Relaxed structures: Hg3As2Cl2

In Hg3As2Cl2, one As atom in 10 was replaced by P, S or Ge. All runs used one cell of 35 atoms, in which the atoms and the lattice relaxed.

Hg3As2Cl2 (P-1), relaxed in r2SCAN+D3(BJ)-ATM+SOC (our DFT code):
{"group": "P-1", "cell": {"a": 4.409, "b": 5.955, "c": 8.33, "alpha": 91.04, "beta": 100.99, "gamma": 109.18}, "sites": [["As", "2i", 0.2553, 0.6726, 0.0324], ["Cl", "2i", 0.3717, 0.7284, 0.6266], ["Hg", "1a", 0, 0, 0], ["Hg", "2i", 0.2878, 0.6879, 0.3316]]}

Hg3As2Cl2 (P-1), relaxed in HSE06+D3(BJ) (our DFT code):
{"group": "P-1", "cell": {"a": 4.268, "b": 5.941, "c": 8.235, "alpha": 91.91, "beta": 98.63, "gamma": 109.1}, "sites": [["As", "2i", 0.2613, 0.6708, 0.0267], ["Cl", "2i", 0.3725, 0.7313, 0.6254], ["Hg", "1a", 0, 0, 0], ["Hg", "2i", 0.2962, 0.6901, 0.3292]]}

Hg3As2Cl2 (P-1), relaxed in LDA (CP2K):
{"group": "P-1", "cell": {"a": 4.269, "b": 5.848, "c": 8.085, "alpha": 90.55, "beta": 97.2, "gamma": 110.45}, "sites": [["As", "2i", 0.2701, 0.6725, 0.0175], ["Cl", "2i", 0.3798, 0.7227, 0.6279], ["Hg", "1a", 0, 0, 0], ["Hg", "2i", 0.3054, 0.6859, 0.3263]]}

P substituting for As in Hg3As2Cl2 (P-1), 1 in 10, relaxed in r2SCAN+D3(BJ) (our DFT code):
35
Lattice="-2.7065 6.2161 -7.5216 4.1897 5.7644 8.1917 6.7371 0.257 -8.8089" pbc="T T T"
Cl 3.553 8.168 -11.011
As 3.775 2.587 -8.639
As 6.332 6.175 -8.611
As 6.203 2.702 -8.324
Hg 3.247 5.043 -8.159
Hg 5.773 8.63 -8.131
As 0.306 7.404 -7.979
As 2.738 7.502 -7.672
Hg 6.119 2.287 -5.886
Cl 2.99 1.899 -5.298
Hg 0.13 3.488 -5.254
Cl 5.462 5.441 -5.312
Cl 7.931 9.048 -5.294
Hg 2.644 7.103 -5.233
Hg 5.108 10.723 -5.234
Cl -0.467 6.652 -4.646
Cl 8.717 5.613 -3.527
Hg 3.113 1.58 -2.898
Cl 0.257 3.173 -2.852
Hg 5.585 5.118 -2.912
Hg 8.062 8.741 -2.889
Cl 2.78 6.781 -2.832
Cl 5.23 10.408 -2.833
Hg 2.106 9.935 -2.265
Hg -0.305 6.331 -2.243
As 5.481 4.725 -0.473
As 7.907 4.871 -0.157
Hg 2.462 3.634 0.044
Hg 4.909 7.167 0.018
As 2 9.521 0.171
P 1.91 5.986 0.541
As 4.425 9.63 0.496
Cl 4.687 4.058 2.858
Hg 1.843 5.661 2.893
Hg 4.185 5.758 8.183

P substituting for As in Hg3As2Cl2 (P-1), 1 in 10, relaxed in rVV10 (our DFT code):
35
Lattice="-2.8381 6.0979 -7.5002 4.3135 5.9101 8.4082 6.8294 0.0692 -8.8504" pbc="T T T"
Cl 3.535 7.929 -10.898
As 3.793 2.37 -8.62
As 6.4 5.956 -8.506
As 6.28 2.572 -8.355
Hg 3.251 4.892 -8.13
Hg 5.813 8.474 -8.014
As 0.233 7.229 -7.883
As 2.725 7.414 -7.629
Hg 6.224 2.167 -5.852
Cl 3.013 1.826 -5.347
Cl 5.527 5.351 -5.282
Hg 0.1 3.417 -5.232
Cl 8.036 8.96 -5.183
Hg 2.662 7.027 -5.125
Hg 5.16 10.652 -5.043
Cl -0.531 6.609 -4.624
Cl 8.862 5.488 -3.356
Hg 3.143 1.508 -2.889
Cl 0.231 3.095 -2.772
Hg 5.657 5.027 -2.825
Cl 2.802 6.698 -2.669
Hg 8.175 8.655 -2.719
Cl 5.288 10.332 -2.586
Hg -0.354 6.287 -2.162
Hg 2.086 9.88 -2.105
As 5.58 4.662 -0.319
As 8.062 4.9 -0.053
Hg 2.502 3.636 0.137
Hg 4.993 7.17 0.174
As 2.009 9.48 0.396
P 1.932 6.04 0.651
As 4.49 9.695 0.67
Hg 1.473 11.997 0.894
Cl 4.79 4.132 2.939
Hg 1.886 5.725 3.055

P substituting for As in Hg3As2Cl2 (P-1), 1 in 10, relaxed in r2SCAN+D3(BJ)-ATM+SOC (our DFT code):
35
Lattice="-2.7235 6.1992 -7.5199 4.2582 5.7934 8.2117 6.7267 0.2698 -8.7768" pbc="T T T"
Cl 3.545 8.171 -11
As 3.766 2.6 -8.61
As 6.344 6.198 -8.567
As 6.201 2.707 -8.296
Hg 3.243 5.046 -8.134
Hg 5.795 8.645 -8.093
As 0.304 7.408 -7.958
As 2.742 7.496 -7.652
Hg 6.126 2.3 -5.864
Cl 2.991 1.903 -5.26
Hg 0.124 3.478 -5.254
Cl 5.484 5.454 -5.258
Hg 2.658 7.104 -5.217
Cl 7.977 9.076 -5.227
Hg 5.146 10.735 -5.205
Cl -0.458 6.645 -4.615
Cl 8.748 5.646 -3.503
Hg 3.117 1.592 -2.874
Cl 0.253 3.172 -2.866
Hg 5.609 5.141 -2.872
Cl 2.796 6.791 -2.83
Hg 8.111 8.776 -2.836
Cl 5.27 10.43 -2.818
Hg -0.294 6.332 -2.227
Hg 2.138 9.948 -2.233
As 5.518 4.756 -0.438
As 7.952 4.892 -0.125
Hg 4.956 7.189 0.047
Hg 2.483 3.646 0.058
As 2.044 9.543 0.199
As 4.475 9.642 0.52
P 1.939 5.986 0.551
Cl 4.735 4.078 2.901
Hg 1.882 5.67 2.897
Hg 4.254 5.788 8.204

P substituting for As in Hg3As2Cl2 (P-1), 1 in 10, relaxed in HSE06+D3(BJ) (our DFT code):
35
Lattice="-2.8459 6.0019 -7.4225 4.188 5.7399 8.3059 6.5471 0.032 -8.6783" pbc="T T T"
Cl 3.288 7.784 -10.812
As 3.583 2.326 -8.461
As 6.072 5.818 -8.343
As 6.008 2.47 -8.21
Hg 3.049 4.775 -7.998
Hg 5.505 8.264 -7.882
As 0.106 7.102 -7.771
As 2.535 7.227 -7.528
Hg 5.981 2.095 -5.769
Cl 2.86 1.746 -5.176
Hg 0.053 3.349 -5.199
Cl 5.263 5.193 -5.097
Hg 2.498 6.869 -5.086
Cl 7.668 8.707 -4.987
Hg 4.895 10.388 -4.997
Cl -0.605 6.456 -4.494
Cl 8.521 5.338 -3.334
Hg 2.995 1.448 -2.793
Cl 0.191 3.049 -2.815
Hg 5.401 4.891 -2.715
Cl 2.643 6.566 -2.702
Hg 7.811 8.417 -2.6
Cl 5.031 10.091 -2.614
Hg -0.431 6.153 -2.11
Hg 1.914 9.664 -2.036
As 5.355 4.542 -0.272
As 7.778 4.711 -0.022
Hg 2.396 3.539 0.134
Hg 4.772 6.976 0.198
As 1.867 9.291 0.404
P 1.839 5.883 0.62
As 4.288 9.43 0.662
Cl 4.622 3.98 3.005
Hg 1.823 5.592 2.974
Hg 4.186 5.735 8.298

P substituting for As in Hg3As2Cl2 (P-1), 1 in 10, relaxed in LDA (CP2K):
35
Lattice="-2.8951 5.9767 -7.3546 4.2866 5.7804 8.2768 6.2347 0.0559 -8.4216" pbc="T T T"
Cl 3.041 7.854 -10.547
As 3.317 2.3 -8.193
As 5.759 2.535 -8.041
As 5.777 5.814 -8.02
Hg 2.855 4.784 -7.811
As -0.035 7.057 -7.569
Hg 5.273 8.293 -7.64
As 2.411 7.268 -7.422
Hg 5.76 2.179 -5.584
Cl 2.719 1.696 -5.069
Hg -0.019 3.393 -5.133
Hg 2.398 6.933 -4.963
Cl 5.083 5.156 -4.934
Cl 7.455 8.678 -4.777
Hg 4.753 10.471 -4.82
Cl -0.626 6.384 -4.457
Cl 8.278 5.434 -3.071
Hg 2.877 1.41 -2.674
Cl 0.134 3.107 -2.737
Cl 2.562 6.643 -2.568
Hg 5.239 4.86 -2.54
Hg 7.618 8.406 -2.377
Cl 4.909 10.183 -2.426
Hg -0.433 6.099 -2.06
Hg 1.872 9.624 -1.93
As 5.221 4.54 -0.082
Hg 0.001 0.004 -0.011
As 7.658 4.799 0.072
Hg 2.364 3.549 0.199
Hg 4.694 7.008 0.295
As 1.852 9.283 0.527
P 1.875 5.924 0.609
As 4.29 9.496 0.684
Cl 4.606 3.947 3.03
Hg 1.873 5.651 2.969

S substituting for As in Hg3As2Cl2 (P-1), 1 in 10, relaxed in r2SCAN+D3(BJ) (our DFT code):
35
Lattice="-2.9503 6.1734 -7.4868 4.2577 5.7447 8.2856 6.5896 0.0583 -8.6399" pbc="T T T"
Cl 3.133 8.097 -10.85
Hg 5.931 6.306 -10.752
As 3.595 2.431 -8.461
As 5.864 5.988 -8.307
As 6.049 2.531 -8.219
Hg 3.141 4.932 -8.104
Hg 5.406 8.462 -7.931
As 0.002 7.235 -7.8
As 2.468 7.349 -7.574
Hg 5.978 2.189 -5.768
Cl 2.805 1.729 -5.164
Hg 0.046 3.513 -5.233
Cl 5.368 5.339 -5.097
Hg 2.445 6.934 -5.129
Cl 7.727 8.676 -5.05
Hg 4.93 10.597 -5.09
Cl -0.762 6.574 -4.514
Cl 8.665 5.395 -3.352
Hg 2.972 1.415 -2.77
Cl 0.173 3.18 -2.838
Hg 5.427 5.028 -2.699
Cl 2.564 6.618 -2.728
Cl 5.093 10.266 -2.698
Hg 7.873 8.475 -2.634
Hg 1.917 9.775 -2.089
As 5.415 4.674 -0.252
As 7.878 4.773 -0.054
Hg 0.014 0.009 -0.009
Hg 2.535 3.517 0.117
Hg 4.824 7.113 0.199
As 1.861 9.46 0.365
S 1.938 5.862 0.633
As 4.327 9.586 0.599
Cl 4.699 3.912 2.996
Hg 1.949 5.661 2.959

S substituting for As in Hg3As2Cl2 (P-1), 1 in 10, relaxed in rVV10 (our DFT code):
35
Lattice="-3.056 6.1018 -7.4852 4.3425 5.9059 8.4984 6.665 -0.1115 -8.7142" pbc="T T T"
Hg 6.036 6.134 -10.792
Cl 3.162 7.938 -10.771
Hg 6.662 -0.091 -8.709
As 3.619 2.251 -8.469
As 6.13 2.438 -8.263
As 5.98 5.835 -8.274
Hg 3.091 4.792 -8.064
Hg 5.488 8.381 -7.881
As -0.034 7.046 -7.771
As 2.475 7.293 -7.562
Hg 6.089 2.103 -5.748
Cl 2.846 1.641 -5.252
Hg 0.038 3.446 -5.215
Cl 5.402 5.292 -5.104
Hg 2.454 6.943 -5.045
Cl 7.811 8.679 -4.968
Hg 4.952 10.541 -4.943
Cl -0.803 6.555 -4.535
Cl 8.77 5.36 -3.19
Hg 3.02 1.295 -2.805
Cl 0.204 3.133 -2.76
Hg 5.45 4.979 -2.642
Cl 2.574 6.645 -2.581
Hg 7.962 8.479 -2.489
Cl 5.113 10.189 -2.493
Hg 1.873 9.81 -1.953
As 5.448 4.636 -0.133
As 7.983 4.811 0.034
Hg 2.568 3.508 0.121
Hg 4.812 7.128 0.342
As 1.841 9.507 0.567
S 1.806 5.935 0.742
As 4.365 9.677 0.767
Cl 4.717 4.022 3.071
Hg 1.94 5.794 3.136

S substituting for As in Hg3As2Cl2 (P-1), 1 in 10, relaxed in r2SCAN+D3(BJ)-ATM+SOC (our DFT code):
35
Lattice="-2.9685 6.1685 -7.492 4.3111 5.7554 8.2932 6.5828 0.075 -8.6133" pbc="T T T"
Cl 3.117 8.114 -10.854
Hg 5.91 6.324 -10.72
As 3.588 2.455 -8.445
As 5.849 6.005 -8.281
As 6.048 2.536 -8.199
Hg 3.142 4.947 -8.089
Hg 5.412 8.47 -7.908
As -0.008 7.255 -7.794
As 2.466 7.353 -7.563
Hg 5.981 2.203 -5.753
Hg 0.038 3.509 -5.238
Cl 2.806 1.738 -5.135
Cl 5.384 5.359 -5.055
Hg 2.45 6.933 -5.125
Hg 4.958 10.606 -5.077
Cl 7.761 8.694 -5.007
Cl -0.765 6.574 -4.494
Cl 8.692 5.414 -3.342
Cl 0.164 3.181 -2.855
Hg 2.974 1.435 -2.753
Hg 5.45 5.051 -2.671
Cl 2.569 6.615 -2.738
Cl 5.127 10.289 -2.698
Hg 7.911 8.501 -2.605
Hg 1.941 9.784 -2.076
As 5.448 4.697 -0.231
Hg 0.015 0.007 -0.01
As 7.918 4.779 -0.031
Hg 2.553 3.531 0.13
Hg 4.872 7.13 0.214
As 1.892 9.472 0.372
S 1.972 5.859 0.637
As 4.366 9.591 0.608
Cl 4.749 3.915 3.028
Hg 1.983 5.655 2.953

S substituting for As in Hg3As2Cl2 (P-1), 1 in 10, relaxed in HSE06+D3(BJ) (our DFT code):
35
Lattice="-3.0477 5.9553 -7.4 4.2572 5.6925 8.3695 6.4517 -0.1125 -8.5388" pbc="T T T"
Cl 2.957 7.71 -10.689
Hg 5.719 5.958 -10.55
As 3.465 2.209 -8.324
As 5.921 2.349 -8.124
As 5.67 5.634 -8.107
Hg 2.942 4.676 -7.946
Hg 5.266 8.103 -7.729
As -0.142 6.954 -7.638
As 2.329 7.1 -7.453
Hg 5.887 2.02 -5.675
Hg 0.002 3.375 -5.194
Cl 2.736 1.624 -5.072
Hg 2.345 6.713 -5.006
Cl 5.219 5.123 -4.93
Hg 4.775 10.239 -4.892
Cl 7.551 8.384 -4.809
Cl -0.837 6.401 -4.392
Cl 8.502 5.133 -3.201
Cl 0.129 3.044 -2.815
Hg 2.895 1.331 -2.694
Cl 2.471 6.394 -2.623
Hg 5.298 4.812 -2.548
Cl 4.938 9.924 -2.519
Hg 7.701 8.191 -2.409
Hg 1.772 9.505 -1.914
As 5.327 4.479 -0.103
Hg 0.004 0.008 -0.011
As 7.792 4.609 0.06
Hg 2.443 3.431 0.197
Hg 4.748 6.914 0.329
As 1.761 9.208 0.538
S 1.872 5.756 0.71
As 4.236 9.373 0.723
Hg 1.903 5.561 3.027
Cl 4.643 3.855 3.102

S substituting for As in Hg3As2Cl2 (P-1), 1 in 10, relaxed in LDA (CP2K):
35
Lattice="-3.0758 5.9998 -7.3457 4.2824 5.7106 8.2961 6.1561 -0.0828 -8.3108" pbc="T T T"
Cl 2.729 7.833 -10.455
Hg 5.468 5.969 -10.316
As 3.197 2.22 -8.09
As 5.669 2.428 -7.966
As 5.424 5.674 -7.853
Hg 2.734 4.716 -7.793
As -0.259 6.94 -7.491
Hg 5.05 8.179 -7.549
As 2.217 7.178 -7.38
Hg 5.666 2.093 -5.505
Hg -0.062 3.427 -5.121
Cl 2.591 1.569 -5.001
Hg 2.225 6.831 -4.918
Cl 5.041 5.117 -4.821
Hg 4.595 10.37 -4.782
Cl 7.309 8.397 -4.675
Cl -0.864 6.366 -4.397
Cl 8.25 5.262 -2.978
Cl 0.09 3.13 -2.729
Hg 2.784 1.267 -2.612
Cl 2.366 6.539 -2.52
Hg 5.105 4.808 -2.425
Cl 4.786 10.049 -2.397
Hg 7.46 8.214 -2.26
Hg 1.701 9.55 -1.872
Hg 0.004 0.036 -0.007
As 5.141 4.482 0.03
As 7.628 4.671 0.101
Hg 2.403 3.425 0.21
Hg 4.592 6.934 0.396
As 1.696 9.272 0.593
S 1.792 5.802 0.665
As 4.187 9.43 0.711
Hg 1.871 5.66 3.005
Cl 4.58 3.832 3.078

Ge substituting for As in Hg3As2Cl2 (P-1), 1 in 10, relaxed in r2SCAN+D3(BJ) (our DFT code):
35
Lattice="-2.8973 5.6629 -7.3529 4.3595 5.8741 8.5592 6.8024 -0.1544 -8.8072" pbc="T T T"
Hg 6.345 5.833 -10.828
Cl 3.404 7.334 -10.754
As 3.836 2.004 -8.506
As 6.341 5.538 -8.376
As 6.243 2.229 -8.258
Hg 3.266 4.466 -7.99
Hg 5.684 7.929 -7.81
As 0.182 6.709 -7.728
Hg 8.243 11.277 -7.556
As 2.579 6.899 -7.479
Hg 6.187 1.955 -5.798
Cl 2.986 1.594 -5.233
Hg 0.046 3.131 -5.147
Cl 5.522 5.102 -5.022
Hg 2.565 6.572 -5.021
Cl 8.058 8.744 -4.761
Hg 5.069 10.002 -4.747
Cl -0.587 6.277 -4.423
Cl 8.879 5.182 -3.141
Hg 3.138 1.309 -2.836
Cl 0.217 2.824 -2.756
Hg 5.728 4.81 -2.631
Cl 2.749 6.226 -2.638
Hg 8.233 8.245 -2.4
Cl 5.218 9.681 -2.348
Hg 2.055 9.295 -1.783
As 5.65 4.481 -0.173
Hg 2.563 3.584 0.09
As 8.055 4.695 0.152
Hg 5.044 6.899 0.401
Ge 1.974 6.06 0.677
As 2.06 8.946 0.678
As 4.465 9.332 0.957
Cl 4.819 3.993 3.186
Hg 1.948 5.731 3.183

Ge substituting for As in Hg3As2Cl2 (P-1), 1 in 10, relaxed in rVV10 (our DFT code):
35
Lattice="-2.973 5.625 -7.3474 4.4225 6.02 8.7155 6.9572 -0.2966 -8.9018" pbc="T T T"
Hg 6.461 5.706 -10.883
Cl 3.455 7.225 -10.697
As 3.915 1.847 -8.558
As 6.468 5.413 -8.369
As 6.369 2.184 -8.323
Hg 3.332 4.376 -8.004
Hg 5.798 7.877 -7.798
As 0.174 6.577 -7.696
As 2.617 6.872 -7.468
Hg 8.403 11.29 -7.49
Hg 6.316 1.908 -5.801
Cl 3.04 1.549 -5.323
Hg 0.048 3.112 -5.133
Cl 5.593 5.088 -5.073
Hg 2.604 6.565 -4.946
Cl 8.204 8.733 -4.775
Hg 5.161 10.021 -4.649
Cl -0.632 6.302 -4.441
Cl 9.048 5.099 -3.02
Hg 3.195 1.224 -2.873
Cl 0.223 2.79 -2.684
Hg 5.821 4.784 -2.628
Cl 2.788 6.235 -2.503
Hg 8.376 8.219 -2.36
Cl 5.325 9.681 -2.192
Hg 2.07 9.392 -1.722
As 5.753 4.453 -0.109
Hg 2.566 3.556 0.16
As 8.208 4.749 0.179
Hg 5.126 6.945 0.481
Ge 2.007 6.122 0.736
As 2.076 9.053 0.798
As 4.537 9.454 1.063
Cl 4.916 4.089 3.179
Hg 1.96 5.779 3.317

Ge substituting for As in Hg3As2Cl2 (P-1), 1 in 10, relaxed in r2SCAN+D3(BJ)-ATM+SOC (our DFT code):
35
Lattice="-2.8987 5.702 -7.3745 4.3964 5.864 8.5316 6.8033 -0.0984 -8.7882" pbc="T T T"
Hg 6.356 5.92 -10.829
Cl 3.413 7.414 -10.79
As 3.837 2.076 -8.507
As 6.355 5.618 -8.384
As 6.253 2.27 -8.253
Hg 3.278 4.525 -7.999
As 0.19 6.776 -7.752
Hg 5.698 7.996 -7.824
Hg 8.27 11.356 -7.589
As 2.597 6.944 -7.494
Hg 6.2 1.989 -5.8
Cl 2.995 1.622 -5.215
Hg 0.051 3.153 -5.161
Cl 5.555 5.153 -5.014
Hg 2.583 6.603 -5.045
Cl 8.097 8.818 -4.767
Hg 5.096 10.049 -4.783
Cl -0.575 6.307 -4.429
Cl 8.907 5.256 -3.165
Hg 3.144 1.345 -2.831
Cl 0.22 2.847 -2.783
Cl 2.761 6.252 -2.675
Hg 5.747 4.861 -2.636
Hg 8.269 8.323 -2.419
Cl 5.238 9.729 -2.398
Hg 2.079 9.331 -1.813
As 5.669 4.523 -0.186
Hg 2.594 3.6 0.078
As 8.082 4.712 0.147
Hg 5.071 6.932 0.376
As 2.087 8.98 0.64
Ge 1.992 6.061 0.663
As 4.499 9.353 0.924
Cl 4.839 3.988 3.191
Hg 1.974 5.739 3.162

Ge substituting for As in Hg3As2Cl2 (P-1), 1 in 10, relaxed in HSE06+D3(BJ) (our DFT code):
35
Lattice="-2.9891 5.589 -7.2913 4.2128 5.7459 8.56 6.6761 -0.3314 -8.7365" pbc="T T T"
Hg 6.064 5.576 -10.703
Cl 3.172 7.097 -10.658
As 3.727 1.861 -8.426
As 6.054 5.279 -8.258
As 6.144 2.043 -8.205
Hg 3.121 4.293 -7.905
Hg 5.39 7.656 -7.695
As -0.039 6.52 -7.62
As 2.377 6.688 -7.394
Hg 7.883 10.88 -7.423
Hg 6.084 1.789 -5.746
Cl 2.881 1.473 -5.167
Hg 0.013 3.064 -5.123
Cl 5.315 4.923 -4.937
Hg 2.395 6.368 -4.944
Cl 7.758 8.436 -4.658
Hg 4.805 9.699 -4.653
Cl -0.733 6.191 -4.349
Cl 8.668 4.901 -3.065
Hg 3.007 1.18 -2.789
Cl 0.179 2.773 -2.749
Hg 5.525 4.629 -2.565
Cl 2.582 6.048 -2.575
Hg 7.943 7.978 -2.31
Cl 4.957 9.383 -2.274
Hg 1.819 9.083 -1.727
As 5.463 4.287 -0.117
Hg 2.468 3.486 0.105
As 7.868 4.479 0.195
Hg 4.871 6.697 0.442
Ge 1.817 5.964 0.726
As 1.867 8.72 0.726
As 4.267 9.123 0.984
Cl 4.65 3.865 3.207
Hg 1.833 5.632 3.227

Ge substituting for As in Hg3As2Cl2 (P-1), 1 in 10, relaxed in LDA (CP2K):
35
Lattice="-2.9783 5.5893 -7.2594 4.3465 5.8141 8.516 6.3521 -0.222 -8.4963" pbc="T T T"
Hg 5.821 5.613 -10.439
Cl 3.003 7.244 -10.433
As 3.434 1.87 -8.183
As 5.846 2.219 -8.033
As 5.857 5.357 -7.975
Hg 2.96 4.367 -7.744
As -0.071 6.53 -7.47
Hg 5.268 7.79 -7.522
As 2.33 6.831 -7.324
Hg 7.718 11.121 -7.192
Hg 5.83 1.975 -5.562
Cl 2.757 1.496 -5.07
Hg -0.062 3.162 -5.068
Hg 2.35 6.56 -4.852
Cl 5.14 4.903 -4.805
Cl 7.598 8.458 -4.498
Hg 4.759 9.942 -4.548
Cl -0.697 6.131 -4.337
Cl 8.404 5.085 -2.863
Hg 2.929 1.18 -2.683
Cl 0.129 2.848 -2.679
Cl 2.554 6.239 -2.47
Hg 5.379 4.621 -2.419
Cl 4.926 9.624 -2.153
Hg 7.793 7.991 -2.137
Hg 1.884 9.162 -1.665
As 5.359 4.346 0.053
Hg 2.414 3.478 0.168
As 7.773 4.662 0.241
Hg 4.803 6.805 0.511
Ge 1.929 5.97 0.672
As 1.91 8.844 0.803
As 4.323 9.277 0.981
Cl 4.697 3.913 3.213
Hg 1.917 5.651 3.164
